Crystal record: SrZrIn2 (Amm2)

This crystal was modelled from SrZrGa2 (Amm2; itself made from NdGa by substitution) by replacing Ga by In.

How was it computed?
Structure relaxed by PBEsol in the program VASP. Relaxed separately: the machine-learned potential PET-OMAD-S.

Computing times, on virtual CPUs of a shared server
Method | k-points | One run
PBEsol (VASP) | 10×11×11 | 2.9 min on 6 CPUs
PET-OMAD-S | n/a | under 1 s on 1 CPU
One run is the wall time to compute the 4-atom cell from scratch, at fixed geometry with those k-points, plus any analysis of its bands, orbitals and charges, which differs between methods.

The cell's proportions changed by 31% as it relaxed. A machine-learned potential finds that this structure, once disturbed, distorts and gains at least 5 meV per atom. The density of states is a broadened average over interpolated bands, and can be 20% or more from the value at the Fermi level itself. The Fermi velocity is from interpolated bands, which at times puts it 10 to 20% too low.

Where are the atoms?
Orthorhombic, Amm2 (No. 38), with a = 4.709 Å, b = 3.669 Å, c = 12.433 Å
In 2b (1/2, 0, 0.5853), 2a (0, 0, 0.4361)
Sr 2b (1/2, 0, 0.8382)
Zr 2a (0, 0, 0.1404)

What does the calculation predict?
Property | PBEsol | PET-OMAD-S
Formation energy (eV/atom) | −0.136 | −0.172
Volume per atom (Å³) | 26.85 | 26.22
Bulk modulus (GPa) | n/a | 53
Density of states at E_F (states/eV per atom) | 1.13 | n/a
Mean Fermi velocity (10⁵ m/s) | 2.4 | n/a

It has no band gap in PBEsol, and the states at the Fermi level are mainly Zr d.

What is known of its stability?
At 0 K, PET-OMAD-S finds it unstable, with imaginary vibration in a supercell of 32 atoms (down to 48i cm⁻¹).